Relaxed structures: MgTiO3

A uniaxial stress strained MgTiO3 along [11-20]. Positive strain is tensile. The atoms and the rest of the lattice relaxed, so that the only stress is the imposed one.

MgTiO3 (R-3), -1% uniaxial strain along [11-20], relaxed in PBEsol (VASP):
{"group": "P-1", "cell": {"a": 5.0, "b": 5.053, "c": 5.46, "alpha": 62.56, "beta": 62.82, "gamma": 60.35}, "sites": [["Mg", "2i", 0.3545, 0.3535, 0.9359], ["O", "2i", 0.0484, 0.7741, 0.7404], ["O", "2i", 0.2259, 0.5616, 0.2603], ["O", "2i", 0.4393, 0.0469, 0.7402], ["Ti", "2i", 0.143, 0.146, 0.5668]]}

MgTiO3 (R-3), -2% uniaxial strain along [11-20], relaxed in PBEsol (VASP):
{"group": "P-1", "cell": {"a": 4.949, "b": 5.057, "c": 5.46, "alpha": 91.02, "beta": 116.82, "gamma": 119.3}, "sites": [["Mg", "2i", 0.2941, 0.648, 0.9366], ["O", "2i", 0.1765, 0.2261, 0.7408], ["O", "2i", 0.2125, 0.4386, 0.2607], ["O", "2i", 0.4869, 0.0464, 0.2597], ["Ti", "2i", 0.2894, 0.1478, 0.4335]]}

MgTiO3 (R-3), -3% uniaxial strain along [11-20], relaxed in PBEsol (VASP):
{"group": "P-1", "cell": {"a": 4.899, "b": 5.061, "c": 5.46, "alpha": 91.55, "beta": 116.46, "gamma": 118.94}, "sites": [["Mg", "2i", 0.2962, 0.6496, 0.9374], ["O", "2i", 0.1753, 0.2263, 0.741], ["O", "2i", 0.2127, 0.4388, 0.261], ["O", "2i", 0.4878, 0.0461, 0.2597], ["Ti", "2i", 0.2898, 0.1496, 0.4338]]}

MgTiO3 (R-3), -3% uniaxial strain along [11-20], other dimensions held, relaxed in PBEsol (VASP):
{"group": "P-1", "cell": {"a": 4.899, "b": 5.013, "c": 5.427, "alpha": 62.94, "beta": 63.17, "gamma": 60.75}, "sites": [["Mg", "2i", 0.3532, 0.3518, 0.9379], ["O", "2i", 0.051, 0.7724, 0.7411], ["O", "2i", 0.2282, 0.5601, 0.2597], ["O", "2i", 0.4408, 0.0471, 0.7412], ["Ti", "2i", 0.1418, 0.148, 0.5661]]}
